Relaxed structures: Pd3Zn

In Pd3Zn, a fraction x of the Zn atoms was replaced by Hg. Every composition used one cell of 8 atoms with 2 of these sites, and the atoms and the lattice relaxed.

Pd3Zn (P63/mmc), relaxed in LDA:
{"group": "P6_3/mmc", "cell": {"a": 5.395, "c": 4.388}, "sites": [["Pd", "6h", 0.168, 0.3359, 0.25], ["Zn", "2d", "1/3", "2/3", 0.75]]}

Pd3Hg (P63/mmc), relaxed in LDA:
{"group": "P6_3/mmc", "cell": {"a": 5.537, "c": 4.595}, "sites": [["Hg", "2d", "1/3", "2/3", 0.75], ["Pd", "6h", 0.1648, 0.3297, 0.25]]}
